Relaxed structures: MgTe

In MgTe, every Mg atom was replaced by Ca, Zn or Cd. Each began in the structure of MgTe, and the atoms and the lattice relaxed within its symmetry.

MgTe (P63/mmc), relaxed in LDA+SOC (VASP):
{"group": "P6_3/mmc", "cell": {"a": 4.147, "c": 6.753}, "sites": [["Mg", "2a", 0, 0, 0], ["Te", "2c", "1/3", "2/3", 0.25]]}

CaTe (P63/mmc), relaxed in LDA+SOC (VASP):
{"group": "P6_3/mmc", "cell": {"a": 4.341, "c": 7.46}, "sites": [["Ca", "2a", 0, 0, 0], ["Te", "2c", "1/3", "2/3", 0.25]]}

CaTe (P63/mmc), relaxed in LDA (CP2K):
{"group": "P6_3/mmc", "cell": {"a": 4.348, "c": 7.473}, "sites": [["Ca", "2a", 0, 0, 0], ["Te", "2c", "1/3", "2/3", 0.25]]}

ZnTe (P63/mmc), unstable to distortion according to a learned potential, relaxed in LDA+SOC (VASP):
{"group": "P6_3/mmc", "cell": {"a": 3.965, "c": 6.559}, "sites": [["Te", "2c", "1/3", "2/3", 0.25], ["Zn", "2a", 0, 0, 0]]}

CdTe (P63/mmc), unstable to distortion according to a learned potential, relaxed in LDA+SOC (VASP):
{"group": "P6_3/mmc", "cell": {"a": 4.199, "c": 6.99}, "sites": [["Cd", "2a", 0, 0, 0], ["Te", "2c", "1/3", "2/3", 0.25]]}

CdTe (P63/mmc), unstable to distortion according to a learned potential, relaxed in LDA (CP2K):
{"group": "P6_3/mmc", "cell": {"a": 4.219, "c": 7.005}, "sites": [["Cd", "2a", 0, 0, 0], ["Te", "2c", "1/3", "2/3", 0.25]]}
